Trigonal PtO8ICl from first principles

This crystal was derived from NiO8ICl (R3; itself made from NiO8Cl2 by substitution) by replacing Ni by Pt.

How was it computed?
The geometry is from r2SCAN+rVV10 (our DFT code, 500 eV cutoff) under symmetry constraints. Single-point runs followed with the hybrid HSE06 (our DFT code).

Computing times, on virtual CPUs of a shared Intel Xeon (Granite Rapids) server
Method | k-points | One run
r2SCAN+rVV10 (our DFT code) | 7×7×7 | 2.5 min on 2 CPUs
r2SCAN+rVV10 (VASP) | 7×7×7 | not given
r2SCAN+rVV10 (our DFT code, second run) | 7×7×7 | 1.8 min on 1 CPU
HSE06 (our DFT code) | 4×4×4 | 3.2 min on 2 CPUs
One run is the wall time to compute the 11-atom cell from scratch, at fixed geometry with those k-points, plus any analysis of its bands, orbitals and charges, which differs between methods.

A machine-learned potential finds that this structure, once disturbed, distorts and gains at least 69 meV per atom. Spin-orbit coupling is left out of the properties listed below, though the crystal holds I and Pt. The formation energy's elemental references include the I2 molecule.

Where are the atoms?
The crystal is trigonal (R3). Its primitive cell in fractional coordinates:
a, b, c = 4.994, 4.994, 7.813 Å; α, β, γ = 108.64°, 108.64°, 60°
O 0.1606 0.1606 0.4817
O 0.8139 0.8139 0.4417
O 0.9343 0.6504 0.8514
O 0.2668 0.9343 0.8514
O 0.6504 0.2668 0.8514
O 0.0118 0.4568 0.1779
O 0.7093 0.0118 0.1779
O 0.4568 0.7093 0.1779
Cl 0.7492 0.7492 0.2476
Pt 0.0039 0.0039 0.0118
I 0.2431 0.2431 0.7292

What is known of its stability?
At 0 K, rVV10 in our DFT code finds it unstable, with imaginary vibration at the zone centre (down to 58i cm⁻¹). In r2SCAN+rVV10 it is unstable against its elements.

What does the calculation predict?
Band gap (eV): r2SCAN+rVV10 gives 0.47, HSE06 gives 1.10
Formation energy (eV/atom): r2SCAN+rVV10 gives 0.085
Volume per atom (Å³): r2SCAN+rVV10 gives 14.26

In r2SCAN+rVV10 the gap is nearly direct; the valence edge is mainly O p and Pt d; the conduction edge is mainly Pt d and O p. Local-orbital LDA in the program SIESTA disagrees on the formation energy, giving −0.103 eV/atom.